Relaxed structures: TiPO3

In a sheet of TiPO3, every Ti atom was replaced by V, Mn, Ni or Ru. Each began in the structure of TiPO3, and the atoms and the in-plane lattice relaxed within its symmetry.

A sheet of VPO3, relaxed in PBEsol (doubtful):
10
Lattice="4.647 0 0 -2.3235 4.0244 0 0 0 15.7651" pbc="T T F"
O 1.57 0.037 6.461
O 3.83 1.341 6.461
O 1.57 2.646 6.461
P 2.324 1.341 6.826
V 0 0 7.883
V 0 2.683 7.883
P 2.324 1.341 8.939
O 3.077 0.037 9.304
O 0.817 1.341 9.304
O 3.077 2.646 9.304

A sheet of MnPO3, spin-polarized, not the ground state, relaxed in PBEsol:
10
Lattice="5.1009 0 0 -2.5504 4.4175 0 0 0 15.7688" pbc="T T F"
O 1.787 0.151 6.546
O 4.077 1.472 6.546
O 1.787 2.794 6.546
P 2.55 1.472 6.852
Mn 0 0 7.884
Mn 0 2.945 7.884
P 2.55 1.472 8.917
O 3.314 0.151 9.222
O 1.024 1.472 9.222
O 3.314 2.794 9.222

A sheet of NiPO3, spin-polarized, not the ground state, relaxed in PBEsol:
10
Lattice="4.8135 0 0 -2.4068 4.1686 0 0 0 15.7352" pbc="T T F"
O 1.642 0.066 6.531
O 3.935 1.39 6.531
O 1.642 2.713 6.531
P 2.407 1.39 6.84
Ni 0 0 7.868
Ni 0 2.779 7.868
P 2.407 1.39 8.895
O 3.171 0.066 9.204
O 0.878 1.39 9.204
O 3.171 2.713 9.204

A sheet of RuPO3, spin-polarized, unstable to distortion according to a learned potential, relaxed in PBEsol:
10
Lattice="4.7935 0 0 -2.3967 4.1513 0 0 0 15.7949" pbc="T T F"
O 1.639 0.071 6.437
O 3.913 1.384 6.437
O 1.639 2.697 6.437
P 2.397 1.384 6.834
Ru 0 0 7.897
Ru 0 2.768 7.897
P 2.397 1.384 8.961
O 3.155 0.071 9.358
O 0.881 1.384 9.358
O 3.155 2.697 9.358

A sheet of NiPO3, held on the lattice of TiPO3, spin-polarized, relaxed in PBEsol:
10
Lattice="4.8593 0 0 -2.4297 4.2083 0 0 0 15.6076" pbc="T T F"
O 1.663 0.076 6.476
O 3.962 1.403 6.476
O 1.663 2.73 6.476
P 2.43 1.403 6.779
Ni 0 0 7.804
Ni 0 2.806 7.804
P 2.43 1.403 8.828
O 3.196 0.076 9.131
O 0.897 1.403 9.131
O 3.196 2.73 9.131
